Computed properties of Nb2CdCl6 (C2/m)

This crystal was built from V2CdCl6 (C2/m) by replacing V by Nb.

How was it computed?
rVV10: plane-wave DFT, gave the structure
HSE06+D3(BJ): hybrid DFT, relaxed for itself
r2SCAN+D3(BJ): meta-GGA DFT, relaxed for itself

Computing times, on virtual CPUs of a shared AMD EPYC server
Method | k-points | One run
rVV10 | 8×8×4 | 56 s on 1 CPU
r2SCAN+D3(BJ) | 8×8×4 | 50 s on 1 CPU
HISS | 5×5×2 | 64 s on 2 CPUs
HSE06+D3(BJ) | 8×8×4 | 70 s on 6 CPUs
PBEsol+DMFT (w2dynamics) | 10×10×4 | not given
One run is the wall time to compute the 9-atom cell from scratch, at fixed geometry with those k-points, plus any analysis of its bands, orbitals and charges, which differs between methods. DMFT's k-points and times are for primitive cells, which can have fewer atoms, and one run covers its bands and all the iterations of its loop.

rVV10: This metal's shear constants change too much with the k-mesh or smearing to give. HSE06+D3(BJ): In tests on layered crystals, this functional made a layer's own lattice about 1% too small, and put the layers about 3% too close. HSE06+D3(BJ) tends to make a metal's bands too wide and its moments too large, so a GGA is often nearer to measurement. The density of states is a broadened average over interpolated bands, and can be 20% or more from the value at the Fermi level itself. The geometry comes from the rVV10 functional, which tends to make lattice constants too large, by up to about 3%.

Where are the atoms?
The crystal is monoclinic (C2/m). Its primitive cell in extended XYZ format, in Å:
9
Lattice="0 -3.3903 0 -7.1369 1.6951 -0.5065 2.4799 0 -8.2314" pbc="T T T"
Cl -4.707 -1.695 -5.892
Cl 0.05 0 -2.846
Cl -0.89 -1.695 -5.589
Cl -3.767 0 -3.149
Cl -2.115 -1.695 -0.742
Cl -2.542 0 -7.996
Nb -1.88 -1.695 -3.285
Nb -2.777 0 -5.453
Cd 0 0 0

What does the calculation predict?
Property | rVV10 | HSE06+D3(BJ) | r2SCAN+D3(BJ)
Formation energy (eV/atom) | −1.258 | −1.244 | −1.370
Volume per atom (Å³) | 22.60 | 20.54 | 21.47
Bulk modulus (GPa) | 21 | n/a | 33
Density of states at E_F (states/eV per atom) | 0.34 | 0.14 | 0.22
Highest phonon at Γ (cm⁻¹) | 335 | 359 | 344

It has no band gap in rVV10, and the states at the Fermi level are mainly Nb d, Cd s and Cl p. It has none in HSE06+D3(BJ) either. Dynamical mean-field theory (PBEsol+DMFT in w2dynamics; U = 3.1 eV and J = 0.48 eV on Nb d; a static U of 4 eV on Cl p) describes the paramagnet at 600 K. Such results depend on U and J, and some true Mott insulators stay metals. The paramagnet is a Fermi liquid. It has a mass enhancement of 1.1 and no large unscreened d moment.